Relaxed structures: ZrNi

In ZrNi, every Zr atom was replaced by Ti or La. Each began in the structure of ZrNi, and the atoms and the lattice relaxed within its symmetry.

TiNi (Cmcm), relaxed in PBEsol (our DFT code):
{"group": "Cmcm", "cell": {"a": 2.88, "b": 9.294, "c": 3.97}, "sites": [["Ni", "4c", 0, 0.0849, 0.25], ["Ti", "4c", 0, 0.3569, 0.25]]}

TiNi (Cmcm), relaxed in PBE (SIESTA):
{"group": "Cmcm", "cell": {"a": 2.924, "b": 9.409, "c": 4.019}, "sites": [["Ni", "4c", 0, 0.0851, 0.25], ["Ti", "4c", 0, 0.3568, 0.25]]}

LaNi (Cmcm), relaxed in PBE (SIESTA):
{"group": "Cmcm", "cell": {"a": 3.871, "b": 11.043, "c": 4.303}, "sites": [["La", "4c", 0, 0.3643, 0.25], ["Ni", "4c", 0, 0.0712, 0.25]]}

TiNi (Cmcm), held on the lattice of ZrNi, relaxed in PBEsol (our DFT code):
{"group": "Cmcm", "cell": {"a": 3.257, "b": 9.871, "c": 4.02}, "sites": [["Ni", "4c", 0, 0.081, 0.25], ["Ti", "4c", 0, 0.3646, 0.25]]}

TiNi (Cmcm), held on the lattice of ZrNi, relaxed in PBE (SIESTA):
{"group": "Cmcm", "cell": {"a": 3.286, "b": 9.99, "c": 4.082}, "sites": [["Ni", "4c", 0, 0.0815, 0.25], ["Ti", "4c", 0, 0.3639, 0.25]]}
